Relaxed structures: LaZrSi

Films of LaZrSi with (100) faces were cut to different thicknesses. Each has the bulk's composition, and bare surfaces. Indices refer to the conventional cell of the ordered crystal (P4/nmm). The in-plane lattice was held at the bulk's, and all atoms relaxed.

LaZrSi (P4/nmm), relaxed in TM (VASP):
{"group": "P4/nmm", "origin": 2, "cell": {"a": 4.284, "c": 7.981}, "sites": [["La", "2c", 0.25, 0.25, 0.6428], ["Si", "2c", 0.25, 0.25, 0.2304], ["Zr", "2a", 0.25, 0.75, 0]]}

The (100) surface of LaZrSi (P4/nmm), 4.3 Å film, relaxed in r2SCAN (VASP):
6
Lattice="4.3288 0 0 0 8.0409 0 0 0 15.1264" pbc="T T F"
La 0 5.017 6.318
Zr 2.164 0.368 6.544
Si 0 1.945 7.089
Si 2.164 6.096 8.038
Zr 0 7.673 8.583
La 2.164 3.024 8.809

The (100) surface of LaZrSi (P4/nmm), 4.3 Å film, relaxed in PBEsol (VASP):
6
Lattice="4.2528 0 0 0 7.9383 0 0 0 15.1264" pbc="T T F"
La 0 5 6.359
Zr 2.126 0.287 6.514
Si 0 1.914 7.014
Si 2.126 6.024 8.112
Zr 0 7.651 8.612
La 2.126 2.938 8.767

The (100) surface of LaZrSi (P4/nmm), 4.3 Å film, relaxed in TM (VASP):
6
Lattice="4.2829 0 0 0 7.9837 0 0 0 15.1264" pbc="T T F"
La 0 5.047 6.362
Zr 2.141 0.275 6.497
Si 0 1.908 6.99
Si 2.141 6.075 8.136
Zr 0 7.708 8.629
La 2.141 2.936 8.764

The (100) surface of LaZrSi (P4/nmm), 6.4 Å film, relaxed in r2SCAN (VASP):
9
Lattice="4.3288 0 0 0 8.0409 0 0 0 17.2528" pbc="T T F"
Zr 2.164 0.123 6.465
La 0 5.21 6.478
Si 0 1.773 6.589
La 2.164 2.853 8.626
Si 2.164 6.163 8.626
Zr 0 7.915 8.626
Si 0 1.773 10.664
Zr 2.164 0.123 10.788
La 0 5.21 10.775

The (100) surface of LaZrSi (P4/nmm), 6.4 Å film, relaxed in PBEsol (VASP):
9
Lattice="4.2528 0 0 0 7.9383 0 0 0 17.2528" pbc="T T F"
Zr 2.126 0.096 6.517
Si 0 1.803 6.628
La 0 5.109 6.552
La 2.126 2.841 8.626
Si 2.126 6.054 8.626
Zr 0 7.836 8.626
Si 0 1.803 10.625
Zr 2.126 0.096 10.736
La 0 5.109 10.701

The (100) surface of LaZrSi (P4/nmm), 8.5 Å film, relaxed in r2SCAN (VASP):
12
Lattice="4.3288 0 0 0 8.0409 0 0 0 19.3791" pbc="T T F"
La 0 5.373 6.391
Zr 2.164 0.524 6.598
Si 0 2.16 6.836
Si 2.164 6.302 8.291
Zr 0 0.065 8.682
La 2.164 2.991 8.899
La 0 5.05 10.48
Zr 2.164 7.976 10.697
Si 0 1.739 11.088
Si 2.164 5.881 12.543
Zr 0 7.517 12.781
La 2.164 2.668 12.988

The (100) surface of LaZrSi (P4/nmm), 8.5 Å film, relaxed in PBEsol (VASP):
12
Lattice="4.2528 0 0 0 7.9383 0 0 0 19.3791" pbc="T T F"
La 0 5.309 6.42
Zr 2.126 0.492 6.616
Si 0 2.171 6.878
Si 2.126 6.208 8.323
Zr 0 0.088 8.685
La 2.126 2.978 8.924
La 0 4.961 10.455
Zr 2.126 7.85 10.694
Si 0 1.731 11.056
Si 2.126 5.767 12.501
Zr 0 7.446 12.764
La 2.126 2.63 12.959

The (100) surface of LaZrSi (P4/nmm), 10.6 Å film, relaxed in r2SCAN (VASP):
15
Lattice="4.3288 0 0 0 8.0409 0 0 0 21.5055" pbc="T T F"
La 0 5.236 6.382
Zr 2.164 0.233 6.511
Si 0 1.881 6.701
Si 2.164 6.132 8.359
La 2.164 2.88 8.715
Zr 0 7.914 8.662
Si 0 1.746 10.753
La 0 5.178 10.753
Zr 2.164 7.831 10.753
La 2.164 2.88 12.791
Zr 0 7.914 12.843
Si 2.164 6.132 13.146
Si 0 1.881 14.805
Zr 2.164 0.233 14.995
La 0 5.236 15.124

The (100) surface of LaZrSi (P4/nmm), 10.6 Å film, relaxed in PBEsol (VASP):
15
Lattice="4.2528 0 0 0 7.9383 0 0 0 21.5055" pbc="T T F"
La 0 5.134 6.468
Zr 2.126 0.22 6.581
Si 0 1.9 6.775
Si 2.126 6.035 8.412
Zr 0 7.813 8.681
La 2.126 2.863 8.756
Si 0 1.724 10.753
La 0 5.085 10.753
Zr 2.126 7.758 10.753
La 2.126 2.863 12.75
Zr 0 7.813 12.825
Si 2.126 6.035 13.093
Si 0 1.9 14.731
Zr 2.126 0.22 14.925
La 0 5.134 15.038
